Relaxed structures: AuBiSn2O6

In AuBiSn2O6, every Bi atom was replaced by P or As. Each began in the structure of AuBiSn2O6, and the atoms and the lattice relaxed within its symmetry.

AuPSn2O6 (Pmm2), unstable to distortion according to a learned potential, relaxed in PBE (VASP) (doubtful):
{"group": "Pmm2", "cell": {"a": 4.064, "b": 8.855, "c": 3.898}, "sites": [["Au", "1a", 0, 0, 0.6845], ["O", "1c", 0.5, 0, 0.5329], ["O", "1d", 0.5, 0.5, 0.6244], ["O", "2g", 0, 0.3455, 0.5065], ["O", "2h", 0.5, 0.2265, 0.0059], ["P", "1b", 0, 0.5, 0.7527], ["Sn", "2h", 0.5, 0.2582, 0.5001]]}

AuAsSn2O6 (Pmm2), unstable to distortion according to a learned potential, relaxed in PBE (VASP) (doubtful):
{"group": "Pmm2", "cell": {"a": 4.061, "b": 8.905, "c": 3.941}, "sites": [["As", "1b", 0, 0.5, 0.7836], ["Au", "1a", 0, 0, 0.6955], ["O", "1c", 0.5, 0, 0.5427], ["O", "1d", 0.5, 0.5, 0.6118], ["O", "2g", 0, 0.3317, 0.4986], ["O", "2h", 0.5, 0.2387, 0.0002], ["Sn", "2h", 0.5, 0.2537, 0.4942]]}
